Relaxed structures: Sr2K2NiO2Se2

In Sr2K2NiO2Se2, every Se atom was replaced by S or Te. Each began in the structure of Sr2K2NiO2Se2, and the atoms and the lattice relaxed within its symmetry.

Sr2K2NiO2Se2 (I4/mmm), spin-polarized, relaxed in r2SCAN:
{"group": "I4/mmm", "cell": {"a": 4.21, "c": 21.441}, "sites": [["K", "4d", 0, 0.5, 0.25], ["Ni", "2a", 0, 0, 0], ["O", "4c", 0, 0.5, 0], ["Se", "4e", 0, 0, 0.1425], ["Sr", "4e", 0, 0, 0.4278]]}

Sr2K2NiO2Se2 (I4/mmm), spin-polarized, relaxed in r2SCAN+rVV10:
{"group": "I4/mmm", "cell": {"a": 4.188, "c": 21.298}, "sites": [["K", "4d", 0, 0.5, 0.25], ["Ni", "2a", 0, 0, 0], ["O", "4c", 0, 0.5, 0], ["Se", "4e", 0, 0, 0.142], ["Sr", "4e", 0, 0, 0.4276]]}

Sr2K2NiO2Se2 (I4/mmm), spin-polarized, relaxed in HSE06:
{"group": "I4/mmm", "cell": {"a": 4.218, "c": 21.498}, "sites": [["K", "4d", 0, 0.5, 0.25], ["Ni", "2a", 0, 0, 0], ["O", "4c", 0, 0.5, 0], ["Se", "4e", 0, 0, 0.143], ["Sr", "4e", 0, 0, 0.428]]}

Sr2K2NiO2Se2 (I4/mmm), spin-polarized, relaxed in HISS:
{"group": "I4/mmm", "cell": {"a": 4.199, "c": 21.493}, "sites": [["K", "4d", 0, 0.5, 0.25], ["Ni", "2a", 0, 0, 0], ["O", "4c", 0, 0.5, 0], ["Se", "4e", 0, 0, 0.1433], ["Sr", "4e", 0, 0, 0.4281]]}

Sr2K2NiO2S2 (I4/mmm), spin-polarized, relaxed in PBEsol:
{"group": "I4/mmm", "cell": {"a": 4.005, "c": 21.307}, "sites": [["K", "4d", 0, 0.5, 0.25], ["Ni", "2a", 0, 0, 0], ["O", "4c", 0, 0.5, 0], ["S", "4e", 0, 0, 0.1473], ["Sr", "4e", 0, 0, 0.4228]]}

Sr2K2NiO2S2 (I4/mmm), spin-polarized, relaxed in r2SCAN+rVV10:
{"group": "I4/mmm", "cell": {"a": 4.126, "c": 20.619}, "sites": [["K", "4d", 0, 0.5, 0.25], ["Ni", "2a", 0, 0, 0], ["O", "4c", 0, 0.5, 0], ["S", "4e", 0, 0, 0.1439], ["Sr", "4e", 0, 0, 0.4246]]}

Sr2K2NiO2S2 (I4/mmm), spin-polarized, relaxed in HSE06:
{"group": "I4/mmm", "cell": {"a": 4.163, "c": 20.775}, "sites": [["K", "4d", 0, 0.5, 0.25], ["Ni", "2a", 0, 0, 0], ["O", "4c", 0, 0.5, 0], ["S", "4e", 0, 0, 0.145], ["Sr", "4e", 0, 0, 0.4252]]}

Sr2K2NiO2S2 (I4/mmm), spin-polarized, relaxed in HISS:
{"group": "I4/mmm", "cell": {"a": 4.144, "c": 20.756}, "sites": [["K", "4d", 0, 0.5, 0.25], ["Ni", "2a", 0, 0, 0], ["O", "4c", 0, 0.5, 0], ["S", "4e", 0, 0, 0.1452], ["Sr", "4e", 0, 0, 0.4253]]}

Sr2K2NiO2Te2 (I4/mmm), spin-polarized, not the ground state, relaxed in PBEsol:
{"group": "I4/mmm", "cell": {"a": 4.238, "c": 22.564}, "sites": [["K", "4d", 0, 0.5, 0.25], ["Ni", "2a", 0, 0, 0], ["O", "4c", 0, 0.5, 0], ["Sr", "4e", 0, 0, 0.4321], ["Te", "4e", 0, 0, 0.1392]]}

Sr2K2NiO2Te2 (I4/mmm), spin-polarized, not the ground state, relaxed in r2SCAN+rVV10:
{"group": "I4/mmm", "cell": {"a": 4.297, "c": 22.601}, "sites": [["K", "4d", 0, 0.5, 0.25], ["Ni", "2a", 0, 0, 0], ["O", "4c", 0, 0.5, 0], ["Sr", "4e", 0, 0, 0.4326], ["Te", "4e", 0, 0, 0.1393]]}

Sr2K2NiO2Te2 (I4/mmm), spin-polarized, not the ground state, relaxed in HSE06:
{"group": "I4/mmm", "cell": {"a": 4.319, "c": 22.828}, "sites": [["K", "4d", 0, 0.5, 0.25], ["Ni", "2a", 0, 0, 0], ["O", "4c", 0, 0.5, 0], ["Sr", "4e", 0, 0, 0.4327], ["Te", "4e", 0, 0, 0.1402]]}

Sr2K2NiO2Te2 (I4/mmm), spin-polarized, not the ground state, relaxed in HISS:
{"group": "I4/mmm", "cell": {"a": 4.301, "c": 22.855}, "sites": [["K", "4d", 0, 0.5, 0.25], ["Ni", "2a", 0, 0, 0], ["O", "4c", 0, 0.5, 0], ["Sr", "4e", 0, 0, 0.4329], ["Te", "4e", 0, 0, 0.1405]]}

Sr2K2NiO2S2 (I4/mmm), held on the lattice of Sr2K2NiO2Se2, spin-polarized, relaxed in r2SCAN:
{"group": "I4/mmm", "cell": {"a": 4.21, "c": 21.441}, "sites": [["K", "4d", 0, 0.5, 0.25], ["Ni", "2a", 0, 0, 0], ["O", "4c", 0, 0.5, 0], ["S", "4e", 0, 0, 0.1457], ["Sr", "4e", 0, 0, 0.4263]]}

Sr2K2NiO2S2 (I4/mmm), held on the lattice of Sr2K2NiO2Se2, spin-polarized, relaxed in PBEsol:
{"group": "I4/mmm", "cell": {"a": 4.081, "c": 21.875}, "sites": [["K", "4d", 0, 0.5, 0.25], ["Ni", "2a", 0, 0, 0], ["O", "4c", 0, 0.5, 0], ["S", "4e", 0, 0, 0.1483], ["Sr", "4e", 0, 0, 0.4238]]}

Sr2K2NiO2S2 (I4/mmm), held on the lattice of Sr2K2NiO2Se2, spin-polarized, relaxed in r2SCAN+rVV10:
{"group": "I4/mmm", "cell": {"a": 4.187, "c": 21.304}, "sites": [["K", "4d", 0, 0.5, 0.25], ["Ni", "2a", 0, 0, 0], ["O", "4c", 0, 0.5, 0], ["S", "4e", 0, 0, 0.1452], ["Sr", "4e", 0, 0, 0.426]]}

Sr2K2NiO2S2 (I4/mmm), held on the lattice of Sr2K2NiO2Se2, spin-polarized, relaxed in HSE06:
{"group": "I4/mmm", "cell": {"a": 4.219, "c": 21.495}, "sites": [["K", "4d", 0, 0.5, 0.25], ["Ni", "2a", 0, 0, 0], ["O", "4c", 0, 0.5, 0], ["S", "4e", 0, 0, 0.1463], ["Sr", "4e", 0, 0, 0.4264]]}

Sr2K2NiO2S2 (I4/mmm), held on the lattice of Sr2K2NiO2Se2, spin-polarized, relaxed in HISS:
{"group": "I4/mmm", "cell": {"a": 4.199, "c": 21.486}, "sites": [["K", "4d", 0, 0.5, 0.25], ["Ni", "2a", 0, 0, 0], ["O", "4c", 0, 0.5, 0], ["S", "4e", 0, 0, 0.1465], ["Sr", "4e", 0, 0, 0.4265]]}
